Monoclinic GaAl7P7As from first principles

The starting structure is that of AlP (F-43m), with 1/8 of the P replaced by As and 1/8 of the Al replaced by Ga in one ordered arrangement.

How was it computed?
We optimised the atoms and lattice with plane-wave r2SCAN in our DFT code, keeping the symmetry. For comparison we relaxed it with PBEsol (our DFT code) and the machine-learned potential PET-OMAD-S.

Computing times, on virtual CPUs of a shared AMD EPYC server
Method | k-points | One run
r2SCAN (our DFT code) | 7×4×7 | 3.4 min on 1 CPU
r2SCAN (VASP) | 7×4×7 | not given
PBEsol (our DFT code) | 7×4×7 | 2.5 min on 1 CPU
OFR2 (VASP) | 7×4×7 | not given
r2SCAN+D3(BJ) (our DFT code) | 7×4×7 | 2 min on 1 CPU
HSE06 (VASP) | 3×2×3 | not given
PET-OMAD-S | n/a | under 1 s on 1 CPU
One run is the wall time to compute the 16-atom cell from scratch, at fixed geometry with those k-points, plus any analysis of its bands, orbitals and charges, which differs between methods. Semilocal runs correct the energies, forces and stresses of HSE06 (VASP) for a coarse k-mesh, and a single run's time leaves them out.

The formation energy's elemental references include orthorhombic P. The hardness isn't simulated, but is estimated as 0.151 times the shear modulus, by Teter's empirical rule. In tests on known covalent crystals, that was typically within 20% of the measured hardness, and at times 50% off. It leaves out the hardening of real samples by alloying, dopants and other defects.

What does the calculation predict?
Property | r2SCAN | PBEsol | PET-OMAD-S
Formation energy (eV/atom) | −0.702 | −0.536 | −0.527
Bulk modulus (GPa) | n/a | 85 | 80
Vickers hardness estimate (GPa) | n/a | 6.9 | 6.4
Shear modulus (GPa) | n/a | 46 | 42

What is known of its stability?
At 0 K, PBEsol finds no imaginary vibration at the zone centre.

Where are the atoms?
The crystal is monoclinic (Cm). Its primitive cell in extended XYZ format, in Å:
16
Lattice="0 3.8899 0 0.592 0 -6.7088 -12.7511 -1.9449 -0.002" pbc="T T T"
Al -12.137 1.945 -6.669
Al -12.408 0 -3.394
Al -3.032 0 -2.524
Al -6.251 1.945 -1.671
Al -2.669 1.945 -5.869
Al -5.935 0 -5.042
Al -9.162 1.945 -4.191
P -0.294 1.945 -5.664
P -3.888 1.945 -1.458
P -7.134 0 -0.63
P -9.774 1.945 -6.489
P -3.569 0 -4.836
P -6.802 1.945 -3.984
P -10.051 0 -3.153
Ga -9.497 0 -0.839
As -0.601 0 -2.305